Cubic CaCe2O4 from first principles

CaCe2O4 was built from BaLa2O4 (Fd-3m) by replacing Ba by Ca, then replacing La by Ce.

How was it computed?
We optimised the atoms and lattice with plane-wave PBEsol in VASP, keeping the symmetry. We then ran the hybrid HSE06 (VASP) on the result. For comparison we relaxed it with the machine-learned potential MACE-MPA-0+D3(BJ).

Computing times, on virtual CPUs of a shared Intel Xeon server
Method | k-points | One run
PBEsol (VASP) | 5×5×5 | 6.3 min on 2 CPUs
r2SCAN (VASP) | 5×5×5 | 5 min on 8 CPUs
HSE06 (VASP) | 3×3×3 | 26 min on 16 CPUs
sX-LDA (VASP) | 3×3×3 | 34 min on 16 CPUs
MACE-MPA-0+D3(BJ) | n/a | under 1 s on 1 CPU
One run is the wall time to compute the 14-atom cell from scratch, at fixed geometry with those k-points, plus any analysis of its bands, orbitals and charges, which differs between methods.

Bulk CaCe2O4 was computed with parallel spins. At its relaxed geometry under PBEsol, one antiparallel start ends about 15 meV per magnetic atom higher, and no other order was tried.

Where are the atoms?
The crystal is cubic (Fd-3m). Its primitive cell in extended XYZ format, in Å:
14
Lattice="0 4.9372 4.9372 4.9372 0 4.9372 4.9372 4.9372 0" pbc="T T T"
O 8.74 8.74 8.74
O 3.603 3.603 3.603
O 3.603 6.272 6.272
O 8.74 6.071 6.071
O 6.071 6.071 8.74
O 6.272 6.272 3.603
O 6.272 3.603 6.272
O 6.071 8.74 6.071
Ca 7.406 7.406 7.406
Ca 4.937 4.937 4.937
Ce 1.234 1.234 1.234
Ce 1.234 3.703 3.703
Ce 3.703 3.703 1.234
Ce 3.703 1.234 3.703

What does the calculation predict?
Method | Band gap (eV) | Formation energy (eV/atom) | Spin moment per atom (μB) | Volume per atom (Å³)
PBEsol | 0.00 | −3.136 | 0.29 | 17.19
HSE06 | 2.21 | n/a | 0.29 | n/a
MACE-MPA-0+D3(BJ) | n/a | −3.286 | n/a | 17.42

It has no band gap in PBEsol. sX-LDA typically makes a semiconductor's gap 0.5 eV too narrow. The hybrid sX-LDA in the program VASP disagrees on the band gap, giving 4.43 eV.

What is known of its stability?
At 0 K, MACE-MPA-0+D3(BJ) finds no imaginary vibration at the zone centre.